Relaxed structures: TiNiGe

A uniaxial stress strained TiNiGe along [111]. Positive strain is tensile. The atoms and the rest of the lattice relaxed, so that the only stress is the imposed one.

TiNiGe (F-43m), relaxed in LDA (GPAW):
{"group": "F-43m", "cell": {"a": 5.538}, "sites": [["Ge", "4b", 0, 0, 0.5], ["Ni", "4c", 0.25, 0.25, 0.25], ["Ti", "4a", 0, 0, 0]]}

TiNiGe (F-43m), relaxed in SCAN (VASP):
{"group": "F-43m", "cell": {"a": 5.593}, "sites": [["Ge", "4b", 0, 0, 0.5], ["Ni", "4c", 0.25, 0.25, 0.25], ["Ti", "4a", 0, 0, 0]]}

TiNiGe (F-43m), relaxed in HSEsol (VASP):
{"group": "F-43m", "cell": {"a": 5.556}, "sites": [["Ge", "4b", 0, 0, 0.5], ["Ni", "4c", 0.25, 0.25, 0.25], ["Ti", "4a", 0, 0, 0]]}

TiNiGe (F-43m), +0.8% uniaxial strain along [111], relaxed in HSE06 (our DFT code):
{"group": "R3m", "cell": {"a": 3.955, "c": 9.784}, "sites": [["Ge", "3a", 0, 0, 0.5005], ["Ni", "3a", 0, 0, 0.7499], ["Ti", "3a", 0, 0, 0.9996]]}

TiNiGe (F-43m), +0.8% uniaxial strain along [111], relaxed in PBEsol (VASP):
{"group": "R3m", "cell": {"a": 3.946, "c": 9.762}, "sites": [["Ge", "3a", 0, 0, 0.4995], ["Ni", "3a", 0, 0, 0.2501], ["Ti", "3a", 0, 0, 0.0004]]}

TiNiGe (F-43m), +0.8% uniaxial strain along [111], relaxed in r2SCAN (our DFT code):
{"group": "R3m", "cell": {"a": 3.966, "c": 9.81}, "sites": [["Ge", "3a", 0, 0, 0.5004], ["Ni", "3a", 0, 0, 0.7499], ["Ti", "3a", 0, 0, 0.9996]]}

TiNiGe (F-43m), +0.8% uniaxial strain along [111], relaxed in LDA (GPAW):
{"group": "R3m", "cell": {"a": 3.908, "c": 9.668}, "sites": [["Ge", "3a", 0, 0, 0.5005], ["Ni", "3a", 0, 0, 0.7499], ["Ti", "3a", 0, 0, 0.9996]]}

TiNiGe (F-43m), +0.8% uniaxial strain along [111], relaxed in SCAN (VASP):
{"group": "R3m", "cell": {"a": 3.947, "c": 9.765}, "sites": [["Ge", "3a", 0, 0, 0.4995], ["Ni", "3a", 0, 0, 0.25], ["Ti", "3a", 0, 0, 0.0005]]}

TiNiGe (F-43m), +0.8% uniaxial strain along [111], relaxed in HSEsol (VASP):
{"group": "R3m", "cell": {"a": 3.922, "c": 9.7}, "sites": [["Ge", "3a", 0, 0, 0.4995], ["Ni", "3a", 0, 0, 0.2501], ["Ti", "3a", 0, 0, 0.0004]]}

TiNiGe (F-43m), +1.6% uniaxial strain along [111], relaxed in HSE06 (our DFT code):
{"group": "R3m", "cell": {"a": 3.948, "c": 9.862}, "sites": [["Ge", "3a", 0, 0, 0.5009], ["Ni", "3a", 0, 0, 0.7498], ["Ti", "3a", 0, 0, 0.9993]]}

TiNiGe (F-43m), +1.6% uniaxial strain along [111], relaxed in PBEsol (VASP):
{"group": "R3m", "cell": {"a": 3.939, "c": 9.84}, "sites": [["Ge", "3a", 0, 0, 0.4991], ["Ni", "3a", 0, 0, 0.2502], ["Ti", "3a", 0, 0, 0.0008]]}

TiNiGe (F-43m), +1.6% uniaxial strain along [111], relaxed in r2SCAN (our DFT code):
{"group": "R3m", "cell": {"a": 3.959, "c": 9.888}, "sites": [["Ge", "3a", 0, 0, 0.5008], ["Ni", "3a", 0, 0, 0.7499], ["Ti", "3a", 0, 0, 0.9993]]}

TiNiGe (F-43m), +1.6% uniaxial strain along [111], relaxed in LDA (GPAW):
{"group": "R3m", "cell": {"a": 3.9, "c": 9.745}, "sites": [["Ge", "3a", 0, 0, 0.4991], ["Ni", "3a", 0, 0, 0.2502], ["Ti", "3a", 0, 0, 0.0008]]}

TiNiGe (F-43m), +1.6% uniaxial strain along [111], relaxed in SCAN (VASP):
{"group": "R3m", "cell": {"a": 3.94, "c": 9.843}, "sites": [["Ge", "3a", 0, 0, 0.5008], ["Ni", "3a", 0, 0, 0.7501], ["Ti", "3a", 0, 0, 0.9992]]}

TiNiGe (F-43m), +1.6% uniaxial strain along [111], relaxed in HSEsol (VASP):
{"group": "R3m", "cell": {"a": 3.914, "c": 9.777}, "sites": [["Ge", "3a", 0, 0, 0.5009], ["Ni", "3a", 0, 0, 0.7498], ["Ti", "3a", 0, 0, 0.9993]]}

TiNiGe (F-43m), +2.4% uniaxial strain along [111], relaxed in HSE06 (our DFT code):
{"group": "R3m", "cell": {"a": 3.941, "c": 9.939}, "sites": [["Ge", "3a", 0, 0, 0.5013], ["Ni", "3a", 0, 0, 0.7497], ["Ti", "3a", 0, 0, 0.999]]}

TiNiGe (F-43m), +2.4% uniaxial strain along [111], relaxed in PBEsol (VASP):
{"group": "R3m", "cell": {"a": 3.932, "c": 9.917}, "sites": [["Ge", "3a", 0, 0, 0.5013], ["Ni", "3a", 0, 0, 0.7498], ["Ti", "3a", 0, 0, 0.9989]]}

TiNiGe (F-43m), +2.4% uniaxial strain along [111], relaxed in r2SCAN (our DFT code):
{"group": "R3m", "cell": {"a": 3.952, "c": 9.965}, "sites": [["Ge", "3a", 0, 0, 0.4988], ["Ni", "3a", 0, 0, 0.2502], ["Ti", "3a", 0, 0, 0.001]]}

TiNiGe (F-43m), +2.4% uniaxial strain along [111], relaxed in LDA (GPAW):
{"group": "R3m", "cell": {"a": 3.893, "c": 9.822}, "sites": [["Ge", "3a", 0, 0, 0.4987], ["Ni", "3a", 0, 0, 0.2503], ["Ti", "3a", 0, 0, 0.0011]]}

TiNiGe (F-43m), +2.4% uniaxial strain along [111], relaxed in SCAN (VASP):
{"group": "R3m", "cell": {"a": 3.932, "c": 9.92}, "sites": [["Ge", "3a", 0, 0, 0.4988], ["Ni", "3a", 0, 0, 0.2497], ["Ti", "3a", 0, 0, 0.0015]]}

TiNiGe (F-43m), +2.4% uniaxial strain along [111], relaxed in HSEsol (VASP):
{"group": "R3m", "cell": {"a": 3.907, "c": 9.854}, "sites": [["Ge", "3a", 0, 0, 0.4987], ["Ni", "3a", 0, 0, 0.2503], ["Ti", "3a", 0, 0, 0.001]]}

TiNiGe (F-43m), +2.4% uniaxial strain along [111], other dimensions held, relaxed in HSE06 (our DFT code):
{"group": "R3m", "cell": {"a": 3.963, "c": 9.939}, "sites": [["Ge", "3a", 0, 0, 0.501], ["Ni", "3a", 0, 0, 0.7497], ["Ti", "3a", 0, 0, 0.9992]]}

TiNiGe (F-43m), +2.4% uniaxial strain along [111], other dimensions held, relaxed in PBEsol (VASP):
{"group": "R3m", "cell": {"a": 3.954, "c": 9.917}, "sites": [["Ge", "3a", 0, 0, 0.5011], ["Ni", "3a", 0, 0, 0.7498], ["Ti", "3a", 0, 0, 0.9991]]}

TiNiGe (F-43m), +2.4% uniaxial strain along [111], other dimensions held, relaxed in r2SCAN (our DFT code):
{"group": "R3m", "cell": {"a": 3.973, "c": 9.965}, "sites": [["Ge", "3a", 0, 0, 0.4991], ["Ni", "3a", 0, 0, 0.2502], ["Ti", "3a", 0, 0, 0.0008]]}

TiNiGe (F-43m), +2.4% uniaxial strain along [111], other dimensions held, relaxed in LDA (GPAW):
{"group": "R3m", "cell": {"a": 3.916, "c": 9.822}, "sites": [["Ge", "3a", 0, 0, 0.5011], ["Ni", "3a", 0, 0, 0.7498], ["Ti", "3a", 0, 0, 0.9991]]}

TiNiGe (F-43m), +2.4% uniaxial strain along [111], other dimensions held, relaxed in SCAN (VASP):
{"group": "R3m", "cell": {"a": 3.955, "c": 9.92}, "sites": [["Ge", "3a", 0, 0, 0.5008], ["Ni", "3a", 0, 0, 0.7503], ["Ti", "3a", 0, 0, 0.9989]]}

TiNiGe (F-43m), +2.4% uniaxial strain along [111], other dimensions held, relaxed in HSEsol (VASP):
{"group": "R3m", "cell": {"a": 3.929, "c": 9.854}, "sites": [["Ge", "3a", 0, 0, 0.501], ["Ni", "3a", 0, 0, 0.7498], ["Ti", "3a", 0, 0, 0.9992]]}
